Relaxed structures: InGa5NPSb4

In InGa5NPSb4, every Sb atom was replaced by As or Bi. Each began in the structure of InGa5NPSb4, and the atoms and the lattice relaxed within its symmetry.

InGa5NPSb4 (Pmm2), relaxed in SG4 (VASP):
{"group": "Pmm2", "cell": {"a": 4.112, "b": 12.27, "c": 5.747}, "sites": [["Ga", "1c", 0.5, 0, 0.5156], ["Ga", "2g", 0, 0.1538, 0.9695], ["Ga", "2h", 0.5, 0.3686, 0.4714], ["In", "1b", 0, 0.5, 0.099], ["N", "1d", 0.5, 0.5, 0.2825], ["P", "1a", 0, 0, 0.7338], ["Sb", "2g", 0, 0.3398, 0.748], ["Sb", "2h", 0.5, 0.1755, 0.2456]]}

InGa5NPSb4 (Pmm2), relaxed in LDA (CP2K):
{"group": "Pmm2", "cell": {"a": 4.088, "b": 12.194, "c": 5.719}, "sites": [["Ga", "1c", 0.5, 0, 0.5157], ["Ga", "2g", 0, 0.1545, 0.9708], ["Ga", "2h", 0.5, 0.3671, 0.4722], ["In", "1b", 0, 0.5, 0.0952], ["N", "1d", 0.5, 0.5, 0.2836], ["P", "1a", 0, 0, 0.7354], ["Sb", "2g", 0, 0.3396, 0.7472], ["Sb", "2h", 0.5, 0.1746, 0.2449]]}

InGa5NPAs4 (Pmm2), relaxed in PBEsol (our DFT code):
{"group": "Pmm2", "cell": {"a": 3.904, "b": 11.641, "c": 5.488}, "sites": [["As", "2g", 0, 0.3388, 0.7446], ["As", "2h", 0.5, 0.1756, 0.2435], ["Ga", "1c", 0.5, 0, 0.4952], ["Ga", "2g", 0, 0.1633, 0.9812], ["Ga", "2h", 0.5, 0.3589, 0.483], ["In", "1b", 0, 0.5, 0.0769], ["N", "1d", 0.5, 0.5, 0.2866], ["P", "1a", 0, 0, 0.7367]]}

InGa5NPAs4 (Pmm2), relaxed in SG4 (VASP):
{"group": "Pmm2", "cell": {"a": 3.901, "b": 11.625, "c": 5.478}, "sites": [["As", "2g", 0, 0.3389, 0.7446], ["As", "2h", 0.5, 0.1758, 0.2437], ["Ga", "1c", 0.5, 0, 0.4953], ["Ga", "2g", 0, 0.163, 0.9809], ["Ga", "2h", 0.5, 0.3593, 0.4828], ["In", "1b", 0, 0.5, 0.078], ["N", "1d", 0.5, 0.5, 0.2866], ["P", "1a", 0, 0, 0.7363]]}

InGa5NPAs4 (Pmm2), relaxed in HSE06 (our DFT code):
{"group": "Pmm2", "cell": {"a": 3.918, "b": 11.674, "c": 5.508}, "sites": [["As", "2g", 0, 0.339, 0.7445], ["As", "2h", 0.5, 0.1755, 0.2432], ["Ga", "1c", 0.5, 0, 0.4957], ["Ga", "2g", 0, 0.1635, 0.9816], ["Ga", "2h", 0.5, 0.3592, 0.4829], ["In", "1b", 0, 0.5, 0.0759], ["N", "1d", 0.5, 0.5, 0.2866], ["P", "1a", 0, 0, 0.7372]]}

InGa5NPAs4 (Pmm2), relaxed in LDA (CP2K):
{"group": "Pmm2", "cell": {"a": 3.879, "b": 11.572, "c": 5.453}, "sites": [["As", "2g", 0, 0.3387, 0.7447], ["As", "2h", 0.5, 0.1754, 0.2434], ["Ga", "1c", 0.5, 0, 0.4954], ["Ga", "2g", 0, 0.1632, 0.9811], ["Ga", "2h", 0.5, 0.3584, 0.4832], ["In", "1b", 0, 0.5, 0.0761], ["N", "1d", 0.5, 0.5, 0.2869], ["P", "1a", 0, 0, 0.7368]]}

InGa5NPBi4 (Pmm2), relaxed in PBEsol (our DFT code):
{"group": "Pmm2", "cell": {"a": 4.153, "b": 12.617, "c": 5.972}, "sites": [["Bi", "2g", 0, 0.3396, 0.753], ["Bi", "2h", 0.5, 0.1762, 0.2481], ["Ga", "1c", 0.5, 0, 0.5201], ["Ga", "2g", 0, 0.1495, 0.9624], ["Ga", "2h", 0.5, 0.3728, 0.4658], ["In", "1b", 0, 0.5, 0.1067], ["N", "1d", 0.5, 0.5, 0.2828], ["P", "1a", 0, 0, 0.7318]]}

InGa5NPBi4 (Pmm2), relaxed in SG4 (VASP):
{"group": "Pmm2", "cell": {"a": 4.144, "b": 12.603, "c": 5.954}, "sites": [["Bi", "2g", 0, 0.3396, 0.7538], ["Bi", "2h", 0.5, 0.1767, 0.2485], ["Ga", "1c", 0.5, 0, 0.5195], ["Ga", "2g", 0, 0.1488, 0.9616], ["Ga", "2h", 0.5, 0.3733, 0.4658], ["In", "1b", 0, 0.5, 0.1088], ["N", "1d", 0.5, 0.5, 0.2821], ["P", "1a", 0, 0, 0.7302]]}

InGa5NPBi4 (Pmm2), relaxed in HSE06 (our DFT code):
{"group": "Pmm2", "cell": {"a": 4.221, "b": 12.638, "c": 5.92}, "sites": [["Bi", "2g", 0, 0.3391, 0.7487], ["Bi", "2h", 0.5, 0.1756, 0.2466], ["Ga", "1c", 0.5, 0, 0.5212], ["Ga", "2g", 0, 0.1499, 0.9673], ["Ga", "2h", 0.5, 0.3731, 0.4682], ["In", "1b", 0, 0.5, 0.101], ["N", "1d", 0.5, 0.5, 0.283], ["P", "1a", 0, 0, 0.7334]]}

InGa5NPBi4 (Pmm2), relaxed in LDA (CP2K):
{"group": "Pmm2", "cell": {"a": 4.132, "b": 12.478, "c": 5.892}, "sites": [["Bi", "2g", 0, 0.3398, 0.7516], ["Bi", "2h", 0.5, 0.1752, 0.2471], ["Ga", "1c", 0.5, 0, 0.521], ["Ga", "2g", 0, 0.1505, 0.9641], ["Ga", "2h", 0.5, 0.3712, 0.4667], ["In", "1b", 0, 0.5, 0.104], ["N", "1d", 0.5, 0.5, 0.2827], ["P", "1a", 0, 0, 0.7332]]}

InGa5NPBi4 (Pmm2), held on the lattice of InGa5NPSb4, relaxed in r2SCAN (our DFT code):
{"group": "Pmm2", "cell": {"a": 4.139, "b": 12.327, "c": 5.781}, "sites": [["Bi", "2g", 0, 0.3397, 0.7505], ["Bi", "2h", 0.5, 0.1753, 0.2465], ["Ga", "1c", 0.5, 0, 0.5218], ["Ga", "2g", 0, 0.1495, 0.9655], ["Ga", "2h", 0.5, 0.3714, 0.468], ["In", "1b", 0, 0.5, 0.1078], ["N", "1d", 0.5, 0.5, 0.2798], ["P", "1a", 0, 0, 0.7297]]}

InGa5NPBi4 (Pmm2), held on the lattice of InGa5NPSb4, relaxed in PBEsol (our DFT code):
{"group": "Pmm2", "cell": {"a": 4.118, "b": 12.287, "c": 5.762}, "sites": [["Bi", "2g", 0, 0.3404, 0.7532], ["Bi", "2h", 0.5, 0.1764, 0.2473], ["Ga", "1c", 0.5, 0, 0.52], ["Ga", "2g", 0, 0.149, 0.9635], ["Ga", "2h", 0.5, 0.3719, 0.4679], ["In", "1b", 0, 0.5, 0.1126], ["N", "1d", 0.5, 0.5, 0.2774], ["P", "1a", 0, 0, 0.7262]]}

InGa5NPBi4 (Pmm2), held on the lattice of InGa5NPSb4, relaxed in SG4 (VASP):
{"group": "Pmm2", "cell": {"a": 4.112, "b": 12.27, "c": 5.747}, "sites": [["Bi", "2g", 0, 0.3403, 0.7543], ["Bi", "2h", 0.5, 0.1771, 0.2477], ["Ga", "1c", 0.5, 0, 0.519], ["Ga", "2g", 0, 0.148, 0.9628], ["Ga", "2h", 0.5, 0.3727, 0.4682], ["In", "1b", 0, 0.5, 0.1151], ["N", "1d", 0.5, 0.5, 0.2764], ["P", "1a", 0, 0, 0.7237]]}

InGa5NPBi4 (Pmm2), held on the lattice of InGa5NPSb4, relaxed in HSE06 (our DFT code):
{"group": "Pmm2", "cell": {"a": 4.137, "b": 12.331, "c": 5.785}, "sites": [["Bi", "2g", 0, 0.3398, 0.75], ["Bi", "2h", 0.5, 0.1757, 0.2472], ["Ga", "1c", 0.5, 0, 0.5212], ["Ga", "2g", 0, 0.1499, 0.9669], ["Ga", "2h", 0.5, 0.3718, 0.4683], ["In", "1b", 0, 0.5, 0.105], ["N", "1d", 0.5, 0.5, 0.2788], ["P", "1a", 0, 0, 0.7303]]}

InGa5NPBi4 (Pmm2), held on the lattice of InGa5NPSb4, relaxed in LDA (CP2K):
{"group": "Pmm2", "cell": {"a": 4.088, "b": 12.194, "c": 5.719}, "sites": [["Bi", "2g", 0, 0.3404, 0.7517], ["Bi", "2h", 0.5, 0.1754, 0.2465], ["Ga", "1c", 0.5, 0, 0.5206], ["Ga", "2g", 0, 0.1501, 0.9648], ["Ga", "2h", 0.5, 0.3704, 0.4687], ["In", "1b", 0, 0.5, 0.1084], ["N", "1d", 0.5, 0.5, 0.2789], ["P", "1a", 0, 0, 0.7287]]}
